Relaxed structures: Al2NP

In strained Al2NP, one P atom in 8 was replaced by O or Ge. All runs used one cell of 32 atoms, in which the atoms and the lattice normal to the strained plane relaxed.

O substituting for P in Al2NP (Cm), under -2.25% of biaxial strain in the (10-10) plane (on the ordered crystal's own axes), 1 in 8, relaxed in PBE (Quantum ESPRESSO):
32
Lattice="0 5.6534 6.0351 0 5.6743 -6.0544 -6.8211 5.6639 -0.0097" pbc="T T T"
Al 0 5.392 -4.251
N -3.408 9.212 -4.043
P -5.166 12.099 -3.157
P -1.655 6.436 -3.147
Al -5.127 8.787 -3.063
Al -1.711 8.773 -3.035
Al -1.784 5.447 -1.12
Al -5.038 11.111 -1.13
N -1.701 3.55 -1.033
N -5.12 9.214 -1.043
N -1.695 9.17 -1.015
Al -5.263 5.386 -0.895
Al -1.558 11.05 -0.905
O 0 0.011 0.01
Al -3.403 3.111 -0.001
Al 0 3.473 -0.017
P 0 6.306 -0.009
P -3.477 6.421 0.027
Al 0 8.659 -0.03
Al -3.419 8.775 -0.011
P -3.344 12.085 0.018
N 0 9.171 1.946
N 0 3.534 1.991
N -3.413 9.201 2.002
Al -3.478 11.081 2.042
Al -3.343 5.417 2.051
Al 0 5.429 2.067
Al -5.11 8.762 3.01
Al -1.694 8.776 2.981
P -1.67 6.439 3.169
P -5.151 12.102 3.159
N -5.126 9.16 5.03

Ge substituting for P in Al2NP (Cm), under -2.25% of biaxial strain in the (10-10) plane (on the ordered crystal's own axes), 1 in 8, spin-polarized, relaxed in PBE (Quantum ESPRESSO):
32
Lattice="0 5.6411 6.1749 0 5.6867 -6.2181 -6.8211 5.6639 -0.0216" pbc="T T T"
N -3.41 9.189 -4.196
Al 0 5.359 -4.091
Al -1.699 8.734 -3.185
P -1.709 6.408 -3.053
Al -5.105 8.757 -3.127
P -5.112 12.072 -3.075
Al -1.627 10.996 -1.161
N -1.739 3.576 -1.078
N -1.714 9.126 -1.099
N -5.082 9.24 -1.1
Al -5.047 11.123 -1.057
Al -1.774 5.459 -1.036
Al 0 3.203 -0.065
Al -3.415 8.739 -0.07
Al -3.406 3.075 -0.049
P -3.551 6.4 0.022
P 0 6.389 0.024
Al 0 8.747 -0.042
P -3.27 12.064 0
Ge 0 0.834 0.13
Al -3.437 5.385 2.027
N -3.411 9.167 2.001
Al -3.384 11.048 2.006
N 0 3.555 2.071
Al 0 5.434 2.061
N 0 9.121 2.072
Al -5.122 8.712 3.011
P -1.741 6.397 3.095
Al -1.716 8.734 3.069
P -5.08 12.061 3.073
Al -5.194 10.974 5.035
N -5.107 9.103 5.098
